Relaxed structures: Ti2MoRu

In Ti2MoRu, every Ti atom was replaced by Cu or Nb. Each began in the structure of Ti2MoRu, and the atoms and the lattice relaxed within its symmetry.

Cu2MoRu (P4/mmm), relaxed in LDA (GPAW):
{"group": "P4/mmm", "cell": {"a": 2.531, "c": 7.864}, "sites": [["Cu", "2g", 0, 0, 0.2568], ["Mo", "1c", 0.5, 0.5, 0], ["Ru", "1d", 0.5, 0.5, 0.5]]}

Cu2MoRu (P4/mmm), relaxed in r2SCAN (our DFT code):
{"group": "P4/mmm", "cell": {"a": 2.56, "c": 8.004}, "sites": [["Cu", "2g", 0, 0, 0.2571], ["Mo", "1c", 0.5, 0.5, 0], ["Ru", "1d", 0.5, 0.5, 0.5]]}

Cu2MoRu (P4/mmm), relaxed in PBE (SIESTA):
{"group": "P4/mmm", "cell": {"a": 2.581, "c": 8.094}, "sites": [["Cu", "2g", 0, 0, 0.2562], ["Mo", "1c", 0.5, 0.5, 0], ["Ru", "1d", 0.5, 0.5, 0.5]]}

Nb2MoRu (P4/mmm), relaxed in PBE (SIESTA):
{"group": "P4/mmm", "cell": {"a": 3.207, "c": 6.404}, "sites": [["Mo", "1c", 0.5, 0.5, 0], ["Nb", "2g", 0, 0, 0.2474], ["Ru", "1d", 0.5, 0.5, 0.5]]}

Cu2MoRu (P4/mmm), held on the lattice of Ti2MoRu, relaxed in PBEsol (our DFT code):
{"group": "P4/mmm", "cell": {"a": 3.071, "c": 6.235}, "sites": [["Cu", "2g", 0, 0, 0.2633], ["Mo", "1c", 0.5, 0.5, 0], ["Ru", "1d", 0.5, 0.5, 0.5]]}

Cu2MoRu (P4/mmm), held on the lattice of Ti2MoRu, relaxed in LDA (GPAW):
{"group": "P4/mmm", "cell": {"a": 3.045, "c": 6.175}, "sites": [["Cu", "2g", 0, 0, 0.2632], ["Mo", "1c", 0.5, 0.5, 0], ["Ru", "1d", 0.5, 0.5, 0.5]]}

Cu2MoRu (P4/mmm), held on the lattice of Ti2MoRu, relaxed in r2SCAN (our DFT code):
{"group": "P4/mmm", "cell": {"a": 3.09, "c": 6.3}, "sites": [["Cu", "2g", 0, 0, 0.264], ["Mo", "1c", 0.5, 0.5, 0], ["Ru", "1d", 0.5, 0.5, 0.5]]}

Cu2MoRu (P4/mmm), held on the lattice of Ti2MoRu, relaxed in PBE (SIESTA):
{"group": "P4/mmm", "cell": {"a": 3.113, "c": 6.327}, "sites": [["Cu", "2g", 0, 0, 0.2618], ["Mo", "1c", 0.5, 0.5, 0], ["Ru", "1d", 0.5, 0.5, 0.5]]}
